Relaxed structures: W2Co3Ni3

Biaxial strain was applied to W2Co3Ni3 in the (0001) plane. Positive strain is tensile. Indices refer to the conventional cell of the ordered crystal (R32). The atoms and the rest of the lattice relaxed, so that the only stress is the imposed one.

W2Co3Ni3 (R32), relaxed in PBEsol (VASP):
{"group": "R32", "cell": {"a": 6.685, "c": 7.148}, "sites": [["Co", "9d", 0, 0.2995, 0], ["Ni", "9e", 0, 0.7524, 0.5], ["W", "6c", 0, 0, 0.2172]]}

W2Co3Ni3 (R32), +0.75% biaxial strain in the (0001) plane, relaxed in r2SCAN (VASP):
{"group": "R32", "cell": {"a": 6.75, "c": 7.135}, "sites": [["Co", "9d", 0, 0.2994, 0], ["Ni", "9e", 0, 0.7525, 0.5], ["W", "6c", 0, 0, 0.217]]}

W2Co3Ni3 (R32), +0.75% biaxial strain in the (0001) plane, relaxed in PBEsol (VASP):
{"group": "R32", "cell": {"a": 6.736, "c": 7.094}, "sites": [["Co", "9d", 0, 0.3001, 0], ["Ni", "9e", 0, 0.7502, 0.5], ["W", "6c", 0, 0, 0.2177]]}

W2Co3Ni3 (R32), +1.5% biaxial strain in the (0001) plane, relaxed in r2SCAN (VASP):
{"group": "R32", "cell": {"a": 6.801, "c": 7.083}, "sites": [["Co", "9d", 0, 0.2997, 0], ["Ni", "9e", 0, 0.7504, 0.5], ["W", "6c", 0, 0, 0.2176]]}

W2Co3Ni3 (R32), +1.5% biaxial strain in the (0001) plane, relaxed in PBEsol (VASP):
{"group": "R32", "cell": {"a": 6.786, "c": 7.042}, "sites": [["Co", "9d", 0, 0.3003, 0], ["Ni", "9e", 0, 0.7476, 0.5], ["W", "6c", 0, 0, 0.2185]]}

W2Co3Ni3 (R32), +2.25% biaxial strain in the (0001) plane, relaxed in r2SCAN (VASP):
{"group": "R32", "cell": {"a": 6.851, "c": 7.033}, "sites": [["Co", "9d", 0, 0.2998, 0], ["Ni", "9e", 0, 0.7481, 0.5], ["W", "6c", 0, 0, 0.2185]]}

W2Co3Ni3 (R32), +2.25% biaxial strain in the (0001) plane, relaxed in PBEsol (VASP):
{"group": "R32", "cell": {"a": 6.836, "c": 6.991}, "sites": [["Co", "9d", 0, 0.3003, 0], ["Ni", "9e", 0, 0.7449, 0.5], ["W", "6c", 0, 0, 0.2196]]}

W2Co3Ni3 (R32), +2.25% biaxial strain in the (0001) plane, other dimensions held, relaxed in r2SCAN (VASP):
{"group": "R32", "cell": {"a": 6.851, "c": 7.188}, "sites": [["Co", "9d", 0, 0.3002, 0], ["Ni", "9e", 0, 0.7542, 0.5], ["W", "6c", 0, 0, 0.2163]]}

W2Co3Ni3 (R32), +2.25% biaxial strain in the (0001) plane, other dimensions held, relaxed in PBEsol (VASP):
{"group": "R32", "cell": {"a": 6.836, "c": 7.148}, "sites": [["Co", "9d", 0, 0.3009, 0], ["Ni", "9e", 0, 0.7512, 0.5], ["W", "6c", 0, 0, 0.2171]]}
